Relaxed structures: Pb2SnTi3O9

Hydrostatic pressure was applied to Pb2SnTi3O9. The atoms and the lattice relaxed at each pressure.

Pb2SnTi3O9 (P4/mmm), unstable to distortion according to a learned potential, relaxed in r2SCAN (VASP):
{"group": "P4/mmm", "cell": {"a": 3.933, "c": 11.799}, "sites": [["O", "1d", 0.5, 0.5, 0.5], ["O", "2f", 0, 0.5, 0], ["O", "2h", 0.5, 0.5, 0.1671], ["O", "4i", 0, 0.5, 0.3351], ["Pb", "2g", 0, 0, 0.1672], ["Sn", "1b", 0, 0, 0.5], ["Ti", "1c", 0.5, 0.5, 0], ["Ti", "2h", 0.5, 0.5, 0.3345]]}

Pb2SnTi3O9 (P4/mmm), at 2 GPa, relaxed in r2SCAN (VASP):
{"group": "P4/mmm", "cell": {"a": 3.92, "c": 11.759}, "sites": [["O", "1d", 0.5, 0.5, 0.5], ["O", "2f", 0, 0.5, 0], ["O", "2h", 0.5, 0.5, 0.1671], ["O", "4i", 0, 0.5, 0.3351], ["Pb", "2g", 0, 0, 0.1672], ["Sn", "1b", 0, 0, 0.5], ["Ti", "1c", 0.5, 0.5, 0], ["Ti", "2h", 0.5, 0.5, 0.3345]]}

Pb2SnTi3O9 (P4/mmm), at 2 GPa, relaxed in PBEsol (VASP):
{"group": "P4/mmm", "cell": {"a": 3.902, "c": 11.704}, "sites": [["O", "1d", 0.5, 0.5, 0.5], ["O", "2f", 0, 0.5, 0], ["O", "2h", 0.5, 0.5, 0.1671], ["O", "4i", 0, 0.5, 0.3353], ["Pb", "2g", 0, 0, 0.1673], ["Sn", "1b", 0, 0, 0.5], ["Ti", "1c", 0.5, 0.5, 0], ["Ti", "2h", 0.5, 0.5, 0.3344]]}

Pb2SnTi3O9 (P4/mmm), at 4 GPa, relaxed in r2SCAN (VASP):
{"group": "P4/mmm", "cell": {"a": 3.907, "c": 11.721}, "sites": [["O", "1d", 0.5, 0.5, 0.5], ["O", "2f", 0, 0.5, 0], ["O", "2h", 0.5, 0.5, 0.1671], ["O", "4i", 0, 0.5, 0.3352], ["Pb", "2g", 0, 0, 0.1672], ["Sn", "1b", 0, 0, 0.5], ["Ti", "1c", 0.5, 0.5, 0], ["Ti", "2h", 0.5, 0.5, 0.3344]]}

Pb2SnTi3O9 (P4/mmm), at 4 GPa, relaxed in PBEsol (VASP):
{"group": "P4/mmm", "cell": {"a": 3.889, "c": 11.666}, "sites": [["O", "1d", 0.5, 0.5, 0.5], ["O", "2f", 0, 0.5, 0], ["O", "2h", 0.5, 0.5, 0.1671], ["O", "4i", 0, 0.5, 0.3353], ["Pb", "2g", 0, 0, 0.1673], ["Sn", "1b", 0, 0, 0.5], ["Ti", "1c", 0.5, 0.5, 0], ["Ti", "2h", 0.5, 0.5, 0.3344]]}

Pb2SnTi3O9 (P4/mmm), at 6 GPa, relaxed in r2SCAN (VASP):
{"group": "P4/mmm", "cell": {"a": 3.895, "c": 11.684}, "sites": [["O", "1d", 0.5, 0.5, 0.5], ["O", "2f", 0, 0.5, 0], ["O", "2h", 0.5, 0.5, 0.1671], ["O", "4i", 0, 0.5, 0.3352], ["Pb", "2g", 0, 0, 0.1672], ["Sn", "1b", 0, 0, 0.5], ["Ti", "1c", 0.5, 0.5, 0], ["Ti", "2h", 0.5, 0.5, 0.3344]]}

Pb2SnTi3O9 (P4/mmm), at 6 GPa, relaxed in PBEsol (VASP):
{"group": "P4/mmm", "cell": {"a": 3.876, "c": 11.629}, "sites": [["O", "1d", 0.5, 0.5, 0.5], ["O", "2f", 0, 0.5, 0], ["O", "2h", 0.5, 0.5, 0.1671], ["O", "4i", 0, 0.5, 0.3353], ["Pb", "2g", 0, 0, 0.1673], ["Sn", "1b", 0, 0, 0.5], ["Ti", "1c", 0.5, 0.5, 0], ["Ti", "2h", 0.5, 0.5, 0.3344]]}
